Relaxed structures: ZrTi3Cr2N6

The amount of C in ZrTi3Cr2N6 was varied, by putting it in place of one N atom (next to 4 Cr and 2 Ti) in cells of 24 and 12 atoms. In each cell the atoms and the lattice relaxed.

C substituting for N (next to 4 Cr and 2 Ti) in ZrTi3Cr2N6 (P2/m), 8.33% C, spin-polarized, relaxed in PBEsol (VASP):
{"group": "C2/m", "cell": {"a": 10.421, "b": 6.032, "c": 8.929, "beta": 125.69}, "sites": [["C", "2a", 0, 0, 0], ["Cr", "8j", 0.1698, 0.2465, 0.1715], ["N", "2b", 0, 0.5, 0], ["N", "4e", 0.25, 0.25, 0], ["N", "4i", 0.1648, 0, 0.6718], ["N", "4i", 0.1656, 0.5, 0.6753], ["N", "8j", 0.0724, 0.2505, 0.3214], ["Ti", "4h", 0, 0.2495, 0.5], ["Ti", "4i", 0.0868, 0.5, 0.8474], ["Ti", "4i", 0.0883, 0, 0.8455], ["Zr", "4i", 0.2498, 0, 0.4996]]}

C substituting for N (next to 4 Cr and 2 Ti) in ZrTi3Cr2N6 (P2/m), 16.7% C, spin-polarized, relaxed in PBEsol (VASP):
12
Lattice="0 -3.0151 0 -5.2249 0 -0.0056 -0.0077 0 -7.2592" pbc="T T T"
Ti -0.887 -1.508 -6.136
Cr -3.474 0 -6.04
N -4.407 -1.508 -4.88
N -1.689 0 -4.922
Zr -2.616 -1.508 -3.632
Ti -0.004 0 -3.63
N -0.825 -1.508 -2.385
N -3.544 0 -2.343
Cr -1.759 0 -1.225
Ti -4.346 -1.508 -1.129
C -2.612 -1.508 -0.003
N 0 0 0
